Orthorhombic SbAsS2F2 from first principles

SbAsS2F2 was modelled from BiSF (Pnma) by replacing 50% of the Bi by Sb in an ordered pattern, then replacing Bi by As.

r2SCAN+D3(BJ): meta-GGA DFT (our DFT code), gave the structure
HSE06+D3(BJ): hybrid DFT (our DFT code), relaxed for itself
rVV10: plane-wave DFT (our DFT code), relaxed for itself

Computing times, on virtual CPUs of a shared AMD EPYC server
Method | k-points | One run
r2SCAN+D3(BJ) (our DFT code) | 4×7×3 | 70 s on 1 CPU
rVV10 (our DFT code) | 4×7×3 | 37 s on 1 CPU
r2SCAN+rVV10 (our DFT code) | 4×7×3 | 38 s on 1 CPU
SCAN+rVV10 (VASP) | 4×7×3 | not given
DD-r2SCANH (our DFT code) | 2×4×2 | 88 s on 1 CPU
HSE06+D3(BJ) (our DFT code) | 3×4×2 | 97 s on 1 CPU
One run is the wall time to compute the 12-atom cell from scratch, at fixed geometry with those k-points, plus any analysis of its bands, orbitals and charges, which differs between methods. One run of DD-r2SCANH (our DFT code) leaves out the run for its permittivity. Semilocal runs correct the energies, forces and stresses of HSE06+D3(BJ) (our DFT code) for a coarse k-mesh, and a single run's time leaves them out.

A machine-learned potential finds that this structure, once disturbed, distorts and gains at least 29 meV per atom. Spin-orbit coupling is left out of the properties listed below, though the crystal holds Sb. The formation energy's elemental references include the S8 molecule. HSE06+D3(BJ) (our DFT code): In tests on layered crystals, this functional made a layer's own lattice about 1% too small, and put the layers about 3% too close. The HSE06+D3(BJ) k-mesh is coarse, which can put its gap about 0.05 eV off.

Property | r2SCAN+D3(BJ) | HSE06+D3(BJ) | rVV10
Band gap (eV) | 1.53 | 2.06 | 1.19
Formation energy (eV/atom) | −1.107 | −1.053 | −1.140
Volume per atom (Å³) | 17.56 | 16.96 | 18.23
Harmonic-mean electron mass (m_e) | 0.472 | 0.462 | 0.461
Harmonic-mean hole mass (m_e) | 1.05 | 0.97 | 0.87

In r2SCAN+D3(BJ) the gap is indirect; the conduction edge is mainly As p and Sb p.

At 0 K, r2SCAN+D3(BJ) finds it unstable, with imaginary vibration at the zone centre (down to 196i cm⁻¹).

{"space_group": "Pmn21 (No. 31)", "abc_angstrom": [3.641, 6.686, 8.659], "angles": [90, 90, 90], "sites": [["F", "2a", 0, 0.9076, 0.5567], ["F", "2a", 0, 0.3953, 0.9584], ["S", "2a", 0, 0.7626, 0.1634], ["S", "2a", 0, 0.2827, 0.3339], ["Sb", "2a", 0, 0.9858, 0.9276], ["As", "2a", 0, 0.4554, 0.56]]}